Relaxed structures: PtPd2NiSi4

Biaxial strain was applied to PtPd2NiSi4 in the (001) plane. Positive strain is tensile. The atoms and the rest of the lattice relaxed, so that the only stress is the imposed one.

PtPd2NiSi4 (P4mm), -1.2% biaxial strain in the (001) plane, relaxed in PBEsol (VASP):
{"group": "P4mm", "cell": {"a": 3.272, "c": 9.91}, "sites": [["Ni", "1b", 0.5, 0.5, 0.6654], ["Pd", "1a", 0, 0, 0.3358], ["Pd", "1b", 0.5, 0.5, 0.1646], ["Pt", "1a", 0, 0, 0.8265], ["Si", "1a", 0, 0, 0.0768], ["Si", "1a", 0, 0, 0.5828], ["Si", "1b", 0.5, 0.5, 0.4337], ["Si", "1b", 0.5, 0.5, 0.9144]]}

PtPd2NiSi4 (P4mm), -2.4% biaxial strain in the (001) plane, relaxed in PBEsol (VASP):
{"group": "P4mm", "cell": {"a": 3.232, "c": 10.017}, "sites": [["Ni", "1b", 0.5, 0.5, 0.6648], ["Pd", "1a", 0, 0, 0.3365], ["Pd", "1b", 0.5, 0.5, 0.1637], ["Pt", "1a", 0, 0, 0.826], ["Si", "1a", 0, 0, 0.0757], ["Si", "1a", 0, 0, 0.5831], ["Si", "1b", 0.5, 0.5, 0.4349], ["Si", "1b", 0.5, 0.5, 0.9152]]}

PtPd2NiSi4 (P4mm), -3.6% biaxial strain in the (001) plane, relaxed in PBEsol (VASP):
{"group": "P4mm", "cell": {"a": 3.192, "c": 10.162}, "sites": [["Ni", "1b", 0.5, 0.5, 0.6639], ["Pd", "1a", 0, 0, 0.3373], ["Pd", "1b", 0.5, 0.5, 0.1627], ["Pt", "1a", 0, 0, 0.8254], ["Si", "1a", 0, 0, 0.0743], ["Si", "1a", 0, 0, 0.5836], ["Si", "1b", 0.5, 0.5, 0.4365], ["Si", "1b", 0.5, 0.5, 0.9162]]}

PtPd2NiSi4 (P4mm), -3.6% biaxial strain in the (001) plane, other dimensions held, relaxed in PBEsol (VASP):
{"group": "P4mm", "cell": {"a": 3.192, "c": 9.82}, "sites": [["Ni", "1b", 0.5, 0.5, 0.666], ["Pd", "1a", 0, 0, 0.3348], ["Pd", "1b", 0.5, 0.5, 0.1657], ["Pt", "1a", 0, 0, 0.8249], ["Si", "1a", 0, 0, 0.075], ["Si", "1a", 0, 0, 0.5813], ["Si", "1b", 0.5, 0.5, 0.4354], ["Si", "1b", 0.5, 0.5, 0.9169]]}
